Relaxed structures: NbWSi4

The amount of Hf in strained NbWSi4 was varied, by putting it in place of one Nb atom in cells of 36 and 24 atoms. In each cell the atoms and the lattice normal to the strained plane relaxed.

NbWSi4 (C2/m), under -3% of biaxial strain in the (001) plane ({101} on the underlying tetragonal axes), relaxed in PBEsol (GPAW):
{"group": "C2/m", "cell": {"a": 8.355, "b": 3.131, "c": 6.591, "beta": 111.36}, "sites": [["Nb", "2c", 0, 0, 0.5], ["Si", "4i", 0.1658, 0.5, 0.3269], ["Si", "4i", 0.1669, 0.5, 0.8358], ["W", "2a", 0, 0, 0]]}

Hf substituting for Nb in NbWSi4 (C2/m), under -3% of biaxial strain in the (001) plane ({101} on the underlying tetragonal axes), 16.7% Hf, relaxed in PBEsol (GPAW):
{"group": "C2/m", "cell": {"a": 12.852, "b": 9.392, "c": 8.355, "beta": 106.0}, "sites": [["Hf", "2a", 0, 0, 0], ["Nb", "2d", 0, 0.5, 0.5], ["Nb", "4g", 0, 0.3326, 0], ["Nb", "4h", 0, 0.1667, 0.5], ["Si", "4i", 0.0866, 0.5, 0.2524], ["Si", "4i", 0.0884, 0, 0.751], ["Si", "4i", 0.1675, 0, 0.5006], ["Si", "4i", 0.1677, 0.5, 0.0011], ["Si", "8j", 0.0868, 0.3333, 0.7522], ["Si", "8j", 0.089, 0.1695, 0.2554], ["Si", "8j", 0.168, 0.3335, 0.5014], ["Si", "8j", 0.1697, 0.1685, 0.0017], ["W", "4i", 0.2497, 0, 0.2498], ["W", "8j", 0.2498, 0.1664, 0.7493]]}

Hf substituting for Nb in NbWSi4 (C2/m), under -3% of biaxial strain in the (001) plane ({101} on the underlying tetragonal axes), 25% Hf, relaxed in PBEsol (GPAW):
{"group": "C2/m", "cell": {"a": 13.288, "b": 6.261, "c": 8.355, "beta": 111.2}, "sites": [["Hf", "2a", 0, 0, 0], ["Nb", "2b", 0, 0.5, 0], ["Nb", "4h", 0, 0.2497, 0.5], ["Si", "4i", 0.0872, 0.5, 0.3354], ["Si", "4i", 0.0888, 0, 0.3374], ["Si", "4i", 0.1674, 0, 0.6662], ["Si", "4i", 0.168, 0.5, 0.6659], ["Si", "8j", 0.089, 0.2546, 0.8334], ["Si", "8j", 0.1698, 0.253, 0.1685], ["W", "4f", 0.25, 0.25, 0.5], ["W", "4i", 0.2485, 0, 0.9998]]}
